Relaxed structures: Mg2LaTaO6

Films of Mg2LaTaO6 with (11-20) faces were cut to different thicknesses. Each has the bulk's composition, and bare surfaces. Indices refer to the conventional cell of the ordered crystal (R-3). The in-plane lattice was held at the bulk's, and all atoms relaxed.

Mg2LaTaO6 (R-3), relaxed in PBEsol (VASP):
{"group": "R-3", "cell": {"a": 5.567, "c": 14.276}, "sites": [["La", "3a", 0, 0, 0], ["Mg", "6c", 0, 0, 0.2967], ["O", "18f", 0.0236, 0.7288, 0.4141], ["Ta", "3b", 0, 0, 0.5]]}

The (11-20) surface of Mg2LaTaO6 (R-3), 5.6 Å film, relaxed in PBEsol (VASP):
20
Lattice="7.9977 -0.0001 0 -0.2482 5.737 0 0 0 18.1989" pbc="T T F"
O 5.38 4.415 6.298
O 7.794 1.422 7.301
Mg 6.384 5.619 7.363
La 4.222 3.299 7.51
Mg 1.577 0.51 7.908
O 0.086 4.687 7.873
O 3.188 5.603 7.873
O 1.983 2.492 8.227
Ta -0.006 2.918 8.461
O 6.12 2.93 9.006
O 5.505 5.675 9.192
Ta 3.632 5.687 9.738
O 1.892 0.376 9.972
Mg 2.298 2.359 10.291
O 0.439 3.002 10.325
O 3.541 3.918 10.326
La 7.403 5.306 10.689
Mg 5.24 2.987 10.836
O 4.078 1.447 10.898
O 6.245 4.19 11.901

The (11-20) surface of Mg2LaTaO6 (R-3), 8.4 Å film, relaxed in PBEsol (VASP):
30
Lattice="7.9977 -0.0001 0 -0.2482 5.737 0 0 0 20.9824" pbc="T T F"
O 1.637 2.141 7.045
O 3.889 5.107 6.999
O 6.745 1.589 7.164
Mg 2.312 0.171 7.541
La 4.053 2.96 7.523
Mg 5.693 5.627 7.807
Ta 0.034 2.793 7.916
O 0.574 4.685 8.003
O 6.17 3.716 8.555
O 3.145 1.103 9.082
O 0.545 2.119 9.579
O 3.565 3.91 9.592
O 5.791 0.383 9.735
La 0 0 10.491
Ta 3.999 0 10.491
Mg 2.344 2.492 10.494
Mg 5.405 3.245 10.489
O 1.958 5.353 11.247
O 4.184 1.827 11.39
O 7.204 3.618 11.403
O 4.605 4.634 11.9
O 1.58 2.021 12.427
O 7.176 1.052 12.979
Ta 7.716 2.944 13.066
Mg 2.056 0.11 13.175
Mg 5.437 5.566 13.442
La 3.697 2.777 13.46
O 1.004 4.148 13.818
O 6.112 3.595 13.938
O 3.86 0.63 13.984

The (11-20) surface of Mg2LaTaO6 (R-3), 11.1 Å film, relaxed in PBEsol (VASP):
40
Lattice="7.9977 -0.0001 0 -0.2482 5.737 0 0 0 23.7658" pbc="T T F"
O 3.903 5.096 7.024
O 1.666 2.077 7.08
O 6.754 1.56 7.276
Mg 2.405 0.186 7.559
La 4.043 2.99 7.66
Ta 0.08 2.767 7.941
Mg 5.601 5.661 7.892
O 0.713 4.636 7.964
O 6.257 3.79 8.616
O 3.243 1.145 9.11
O 0.558 2.182 9.634
O 3.554 3.994 9.748
O 5.807 0.335 9.84
La -0.136 5.525 10.181
Mg 2.382 2.462 10.56
Mg 5.407 3.351 10.595
Ta 4.047 0.132 10.673
O 2.18 0.081 11.353
O 4.255 1.922 11.476
O 7.042 3.826 11.641
O 4.582 4.779 12.125
O 7.617 0.946 12.29
O 1.694 2.787 12.412
Ta 7.826 2.736 13.092
Mg 1.493 0.407 13.206
Mg 6.217 5.255 13.17
La 3.762 3.081 13.585
O 6.065 2.534 13.926
O 0.072 4.611 14.018
O 3.317 0.686 14.131
O 0.631 1.723 14.656
O 5.367 4.815 15.15
Ta 3.795 0.102 15.825
O 2.914 3.969 15.801
Mg 6.023 2.944 15.874
La 7.581 5.615 16.106
Mg 1.47 2.682 16.207
O 5.119 1.308 16.489
O 2.209 0.792 16.686
O 7.722 3.509 16.742
